Relaxed structures: Pd3Cu

Films of Pd3Cu were cut with (0001) or (10-10) faces. Each has the bulk's composition, and bare surfaces. The in-plane lattice was held at the bulk's, and all atoms relaxed.

Pd3Cu (P63/mmc), relaxed in PBEsol (VASP):
{"group": "P6_3/mmc", "cell": {"a": 5.364, "c": 4.443}, "sites": [["Cu", "2c", "1/3", "2/3", 0.25], ["Pd", "6h", 0.1681, 0.3362, 0.75]]}

Pd3Cu (P63/mmc), relaxed in LDA (our DFT code):
{"group": "P6_3/mmc", "cell": {"a": 5.312, "c": 4.4}, "sites": [["Cu", "2c", "1/3", "2/3", 0.25], ["Pd", "6h", 0.1682, 0.3364, 0.75]]}

The (0001) surface of Pd3Cu (P63/mmc), 8.9 Å film, relaxed in r2SCAN (our DFT code):
16
Lattice="5.4023 0 0 -2.7011 4.6785 0 0 0 19.6661" pbc="T T F"
Pd 1.361 0.786 6.481
Pd 4.041 0.786 6.481
Pd 2.701 3.107 6.481
Cu 0 3.119 6.552
Pd 0 1.573 8.724
Cu 2.701 1.56 8.696
Pd -1.339 3.892 8.724
Pd 1.339 3.892 8.724
Pd 1.362 0.786 10.942
Pd 4.04 0.786 10.942
Pd 2.701 3.106 10.942
Cu 0 3.119 10.971
Cu 2.701 1.56 13.114
Pd 0 1.572 13.185
Pd -1.34 3.893 13.185
Pd 1.34 3.893 13.185

The (0001) surface of Pd3Cu (P63/mmc), 8.9 Å film, relaxed in PBEsol (VASP):
16
Lattice="5.3644 0 0 -2.6822 4.6457 0 0 0 19.6661" pbc="T T F"
Pd 1.351 0.78 6.514
Pd 4.013 0.78 6.514
Pd 2.682 3.086 6.514
Cu 0 3.097 6.563
Cu 2.682 1.549 8.712
Pd 0 1.559 8.732
Pd -1.332 3.866 8.732
Pd 1.332 3.866 8.732
Pd 1.351 0.78 10.934
Pd 4.014 0.78 10.934
Pd 2.682 3.086 10.934
Cu 0 3.097 10.955
Cu 2.682 1.549 13.103
Pd 0 1.56 13.152
Pd -1.331 3.866 13.152
Pd 1.331 3.866 13.152

The (0001) surface of Pd3Cu (P63/mmc), 8.9 Å film, relaxed in LDA (our DFT code):
16
Lattice="5.3121 0 0 -2.6561 4.6004 0 0 0 19.6661" pbc="T T F"
Pd 1.338 0.773 6.547
Pd 3.974 0.773 6.547
Pd 2.656 3.055 6.547
Cu 0 3.067 6.595
Pd 0 1.545 8.742
Cu 2.656 1.533 8.722
Pd -1.318 3.828 8.742
Pd 1.318 3.828 8.742
Pd 1.338 0.772 10.924
Pd 3.974 0.772 10.924
Cu 0 3.067 10.944
Pd 2.656 3.055 10.924
Pd 0 1.545 13.119
Cu 2.656 1.533 13.071
Pd -1.318 3.828 13.119
Pd 1.318 3.828 13.119

The (10-10) surface of Pd3Cu (P63/mmc), 9.3 Å film, relaxed in r2SCAN (our DFT code):
16
Lattice="5.4023 0 0 0 4.482 0 0 0 20.73" pbc="T T F"
Pd 1.354 1.121 6.642
Pd 4.048 1.121 6.642
Pd 0 3.362 7.139
Cu 2.701 3.362 7.218
Cu 0 1.121 8.882
Pd 2.701 1.121 8.9
Pd 1.322 3.362 9.521
Pd 4.08 3.362 9.521
Pd 1.322 1.121 11.209
Pd 4.08 1.121 11.209
Cu 0 3.362 11.848
Pd 2.701 3.362 11.83
Cu 2.701 1.121 13.512
Pd 0 1.121 13.591
Pd 1.354 3.362 14.088
Pd 4.048 3.362 14.088

The (10-10) surface of Pd3Cu (P63/mmc), 9.3 Å film, relaxed in PBEsol (VASP):
16
Lattice="5.3644 0 0 0 4.4425 0 0 0 20.73" pbc="T T F"
Pd 1.345 1.111 6.664
Pd 4.02 1.111 6.664
Pd 0 3.332 7.165
Cu 2.682 3.332 7.233
Cu 0 1.111 8.889
Pd 2.682 1.111 8.906
Pd 1.316 3.332 9.531
Pd 4.048 3.332 9.531
Pd 1.316 1.111 11.199
Pd 4.048 1.111 11.199
Cu 0 3.332 11.841
Pd 2.682 3.332 11.825
Cu 2.682 1.111 13.497
Pd 0 1.111 13.565
Pd 1.345 3.332 14.066
Pd 4.02 3.332 14.066

The (10-10) surface of Pd3Cu (P63/mmc), 9.3 Å film, relaxed in LDA (our DFT code):
16
Lattice="5.3121 0 0 0 4.3997 0 0 0 20.73" pbc="T T F"
Pd 1.332 1.1 6.708
Pd 3.98 1.1 6.708
Pd 0 3.3 7.189
Cu 2.656 3.3 7.26
Cu 0 1.1 8.91
Pd 2.656 1.1 8.926
Pd 1.302 3.3 9.533
Pd 4.01 3.3 9.533
Pd 1.302 1.1 11.197
Pd 4.01 1.1 11.197
Cu 0 3.3 11.82
Pd 2.656 3.3 11.804
Pd 0 1.1 13.541
Cu 2.656 1.1 13.471
Pd 1.332 3.3 14.022
Pd 3.98 3.3 14.022
